Relaxed structures: ScIn2N3

In ScIn2N3, every In atom was replaced by Al, Ga or Y. Each began in the structure of ScIn2N3, and the atoms and the lattice relaxed within its symmetry.

ScIn2N3 (Immm), relaxed in LAK (VASP):
{"group": "Immm", "cell": {"a": 3.292, "b": 4.683, "c": 9.802}, "sites": [["In", "4i", 0, 0, 0.1667], ["N", "2b", 0, 0.5, 0.5], ["N", "4j", 0, 0.5, 0.1614], ["Sc", "2c", 0, 0, 0.5]]}

ScIn2N3 (Immm), relaxed in TM (VASP):
{"group": "Immm", "cell": {"a": 3.271, "b": 4.648, "c": 9.705}, "sites": [["In", "4i", 0, 0, 0.1673], ["N", "2b", 0, 0.5, 0.5], ["N", "4j", 0, 0.5, 0.1614], ["Sc", "2c", 0, 0, 0.5]]}

ScAl2N3 (Immm), relaxed in r2SCAN (VASP):
{"group": "Immm", "cell": {"a": 2.955, "b": 4.3, "c": 8.878}, "sites": [["Al", "4i", 0, 0, 0.1682], ["N", "2b", 0, 0.5, 0.5], ["N", "4j", 0, 0.5, 0.1803], ["Sc", "2c", 0, 0, 0.5]]}

ScAl2N3 (Immm), relaxed in LAK (VASP):
{"group": "Immm", "cell": {"a": 2.965, "b": 4.321, "c": 8.912}, "sites": [["Al", "4i", 0, 0, 0.1683], ["N", "2b", 0, 0.5, 0.5], ["N", "4j", 0, 0.5, 0.1809], ["Sc", "2c", 0, 0, 0.5]]}

ScAl2N3 (Immm), relaxed in TM (VASP):
{"group": "Immm", "cell": {"a": 2.958, "b": 4.303, "c": 8.873}, "sites": [["Al", "4i", 0, 0, 0.1677], ["N", "2b", 0, 0.5, 0.5], ["N", "4j", 0, 0.5, 0.1806], ["Sc", "2c", 0, 0, 0.5]]}

ScGa2N3 (Immm), unstable to distortion according to a learned potential, relaxed in r2SCAN (VASP):
{"group": "Immm", "cell": {"a": 3.049, "b": 4.422, "c": 9.055}, "sites": [["Ga", "4i", 0, 0, 0.1685], ["N", "2b", 0, 0.5, 0.5], ["N", "4j", 0, 0.5, 0.1759], ["Sc", "2c", 0, 0, 0.5]]}

ScGa2N3 (Immm), unstable to distortion according to a learned potential, relaxed in LAK (VASP):
{"group": "Immm", "cell": {"a": 3.064, "b": 4.458, "c": 9.115}, "sites": [["Ga", "4i", 0, 0, 0.1684], ["N", "2b", 0, 0.5, 0.5], ["N", "4j", 0, 0.5, 0.1759], ["Sc", "2c", 0, 0, 0.5]]}

ScGa2N3 (Immm), unstable to distortion according to a learned potential, relaxed in TM (VASP):
{"group": "Immm", "cell": {"a": 3.058, "b": 4.427, "c": 9.067}, "sites": [["Ga", "4i", 0, 0, 0.1694], ["N", "2b", 0, 0.5, 0.5], ["N", "4j", 0, 0.5, 0.1756], ["Sc", "2c", 0, 0, 0.5]]}

ScY2N3 (Immm), relaxed in LAK (VASP):
{"group": "Immm", "cell": {"a": 3.394, "b": 4.831, "c": 10.208}, "sites": [["N", "2b", 0, 0.5, 0.5], ["N", "4j", 0, 0.5, 0.1578], ["Sc", "2c", 0, 0, 0.5], ["Y", "4i", 0, 0, 0.1653]]}

ScY2N3 (Immm), relaxed in TM (VASP):
{"group": "Immm", "cell": {"a": 3.366, "b": 4.784, "c": 10.111}, "sites": [["N", "2b", 0, 0.5, 0.5], ["N", "4j", 0, 0.5, 0.1583], ["Sc", "2c", 0, 0, 0.5], ["Y", "4i", 0, 0, 0.1656]]}

ScGa2N3 (Immm), held on the lattice of ScIn2N3, relaxed in r2SCAN (VASP):
{"group": "Immm", "cell": {"a": 3.269, "b": 4.651, "c": 9.711}, "sites": [["Ga", "4i", 0, 0, 0.1721], ["N", "2b", 0, 0.5, 0.5], ["N", "4j", 0, 0.5, 0.1757], ["Sc", "2c", 0, 0, 0.5]]}

ScGa2N3 (Immm), held on the lattice of ScIn2N3, relaxed in LAK (VASP):
{"group": "Immm", "cell": {"a": 3.292, "b": 4.683, "c": 9.802}, "sites": [["Ga", "4i", 0, 0, 0.172], ["N", "2b", 0, 0.5, 0.5], ["N", "4j", 0, 0.5, 0.1754], ["Sc", "2c", 0, 0, 0.5]]}
